PbSn4SeTe4 (I4/mmm)

The starting structure is that of PbSn4Te5 (I4/mmm), with 1/5 of the Te replaced by Se in one ordered arrangement.

PBEsol: plane-wave DFT (VASP), gave the structure
PET-OMat-S: machine-learned potential, relaxed for itself

Computing times, on virtual CPUs of a shared server
Method | k-points | One run
PBEsol (VASP) | 6×6×6 | 3 min on 2 CPUs
PET-OMat-S | n/a | under 1 s on 1 CPU
One run is the wall time to compute the 10-atom cell from scratch, at fixed geometry with those k-points, plus any analysis of its bands, orbitals and charges, which differs between methods.

Property | PBEsol | PET-OMat-S
Formation energy (eV/atom) | −0.333 | −0.344
Bulk modulus (GPa) | 48 | 40
Shear modulus (GPa) | 28 | 20

mBJ in the program VASP has no result, as it failed a test of convergence.

The polar vibrations of monochalcogenides of Ge, Sn or Pb are sensitive to the pseudopotential, the basis and, with a narrow gap or none, the k-mesh. Under one functional, two programs can differ on them by tens of cm⁻¹, and even on whether the cell is stable, so a difference between methods needn't come from the functional. At 0 K, PBEsol finds no imaginary vibration at the zone centre, though local-orbital PBE in the program SIESTA finds it unstable, with imaginary vibration at the zone centre (down to 31i cm⁻¹).

{"space_group": "I4/mmm (No. 139)", "abc_angstrom": [4.419, 4.419, 31.283], "angles": [90, 90, 90], "sites": [["Se", "2b", 0, 0, 0.5], ["Sn", "4e", 0, 0, 0.4046], ["Sn", "4e", 0, 0, 0.2018], ["Te", "4e", 0, 0, 0.1015], ["Te", "4e", 0, 0, 0.3018], ["Pb", "2a", 0, 0, 0]]}